Relaxed structures: InAg7O4

Hydrostatic pressure was applied to InAg7O4. The atoms and the lattice relaxed at each pressure.

InAg7O4 (C2/m), at 5 GPa, relaxed in PBE (VASP):
{"group": "C2/m", "cell": {"a": 7.362, "b": 6.181, "c": 9.579, "beta": 104.93}, "sites": [["Ag", "2a", 0, 0, 0], ["Ag", "2b", 0, 0.5, 0], ["Ag", "2c", 0, 0, 0.5], ["Ag", "8j", 0.2405, 0.2458, 0.7598], ["In", "2d", 0, 0.5, 0.5], ["O", "4i", 0.2149, 0.5, 0.8956], ["O", "4i", 0.2223, 0.5, 0.3786]]}

InAg7O4 (C2/m), at 10 GPa, relaxed in PBE (VASP):
{"group": "C2/m", "cell": {"a": 6.358, "b": 5.838, "c": 10.833, "beta": 105.12}, "sites": [["Ag", "2a", 0, 0, 0], ["Ag", "2b", 0, 0.5, 0], ["Ag", "2d", 0, 0.5, 0.5], ["Ag", "8j", 0.0125, 0.2537, 0.7585], ["In", "2c", 0, 0, 0.5], ["O", "4i", 0.1694, 0.5, 0.362], ["O", "4i", 0.1917, 0, 0.8752]]}

InAg7O4 (C2/m), at 20 GPa, relaxed in PBE (VASP) (doubtful):
{"group": "C2/m", "cell": {"a": 5.897, "b": 5.535, "c": 10.896, "beta": 99.06}, "sites": [["Ag", "2a", 0, 0, 0], ["Ag", "2b", 0, 0.5, 0], ["Ag", "2d", 0, 0.5, 0.5], ["Ag", "8j", 0.004, 0.2509, 0.7568], ["In", "2c", 0, 0, 0.5], ["O", "4i", 0.1914, 0.5, 0.3595], ["O", "4i", 0.208, 0, 0.8695]]}
